Relaxed structures: TaSe2

In a sheet of TaSe2, one Se atom in 24 was replaced by P, As or Bi. All runs used one cell of 36 atoms, in which the atoms and the in-plane lattice relaxed.

P substituting for Se in a sheet of TaSe2, 1 in 24, relaxed in PBE (VASP):
36
Lattice="0 12.0195 0 -10.4092 -6.0098 0 0 0 16.3641" pbc="T T F"
Se -6.937 -2 6.499
Se -3.466 -2.001 6.504
Se -8.674 0.997 6.504
Se -5.205 1.002 6.475
Se -1.739 1.002 6.499
Se -6.938 4.003 6.499
Se -3.473 4.009 6.504
Se -0.002 4.01 6.499
Se -5.201 7.012 6.499
Se -1.735 7.011 6.475
Se -0.002 10.013 6.499
P -8.674 -5.008 6.678
Ta -10.364 -5.984 8.159
Ta -8.674 -3.057 8.159
Ta -5.223 -3.016 8.174
Ta -6.918 0.022 8.176
Ta -3.5 0.008 8.176
Ta -8.674 3.026 8.174
Ta -5.196 2.975 8.176
Ta -1.716 2.994 8.174
Ta -6.984 6.036 8.159
Ta -3.44 6.018 8.176
Ta -0.022 6.032 8.176
Ta -1.743 8.985 8.176
Se -6.939 -2.002 9.849
Se -3.463 -1.999 9.847
Se -8.674 0.994 9.847
Se -1.736 1.001 9.849
Se -6.938 4.006 9.849
Se -3.476 4.01 9.847
Se 0 4.008 9.849
Se -5.203 7.011 9.849
Se -0.001 10.016 9.849
Se -8.674 -5.008 9.941
Se -5.205 1.002 9.877
Se -1.735 7.011 9.877

As substituting for Se in a sheet of TaSe2, 1 in 24, relaxed in PBE (VASP):
36
Lattice="0 12.0196 0 -10.4093 -6.0098 0 0 0 16.3641" pbc="T T F"
As -8.674 -5.008 6.452
Se -10.402 -1.994 6.504
Se -6.947 -1.994 6.504
Se -3.483 -2.011 6.512
Se -8.674 1.017 6.512
Se -5.205 1.002 6.492
Se -1.739 0.99 6.504
Se -6.927 4.008 6.504
Se -3.456 3.999 6.512
Se -5.2 7 6.504
Se -1.735 7.011 6.492
Se -0.012 10.018 6.504
Ta -10.35 -5.975 8.176
Ta -8.674 -3.074 8.176
Ta -5.257 -3.035 8.179
Ta -6.931 0.017 8.181
Ta -3.488 -0.001 8.181
Ta -5.194 2.989 8.181
Ta -1.683 2.975 8.179
Ta -8.674 3.065 8.179
Ta -6.999 6.044 8.176
Ta -3.451 6.009 8.181
Ta -0.008 6.026 8.181
Ta -1.745 8.999 8.181
Se -3.481 -2.01 9.846
Se -8.674 1.015 9.846
Se -3.459 4 9.846
Se -8.674 -5.008 9.933
Se -10.398 -1.996 9.86
Se -6.951 -1.996 9.86
Se -5.205 1.002 9.871
Se -1.735 0.988 9.86
Se -6.927 4.013 9.86
Se -5.204 6.998 9.86
Se -1.735 7.011 9.871
Se -0.012 10.023 9.86

Bi substituting for Se in a sheet of TaSe2, 1 in 24, relaxed in PBE (VASP):
36
Lattice="0 11.9657 0 -10.3626 -5.9829 0 0 0 16.3641" pbc="T T F"
Bi -8.636 -4.986 5.941
Se -10.335 -2.049 6.501
Se -6.936 -2.049 6.501
Se -3.5 -2.021 6.498
Se -5.181 0.997 6.534
Se -1.666 1 6.501
Se -8.636 1.051 6.498
Se -10.329 4.04 6.501
Se -6.942 4.04 6.501
Se -3.408 3.962 6.498
Se -5.243 6.983 6.501
Se -1.727 6.98 6.534
Ta -5.253 -3.033 8.203
Ta -10.307 -0.056 8.161
Ta -6.964 -0.056 8.161
Ta -3.378 -0.02 8.161
Ta -1.655 2.95 8.203
Ta -8.636 3.074 8.203
Ta -5.202 3.067 8.161
Ta -3.53 5.963 8.161
Ta -1.707 9.05 8.161
Ta -10.314 -5.955 8.293
Ta -8.636 -3.048 8.293
Ta -6.957 6.011 8.293
Se -3.475 -2.006 9.841
Se -8.636 1.021 9.841
Se -5.181 0.997 9.779
Se -3.433 3.977 9.841
Se -1.727 6.98 9.779
Se -10.35 -1.983 9.913
Se -6.921 -1.983 9.913
Se -1.73 0.981 9.913
Se -6.892 3.994 9.913
Se -5.178 6.963 9.913
Se -0.016 9.977 9.913
Se -8.636 -4.986 9.997
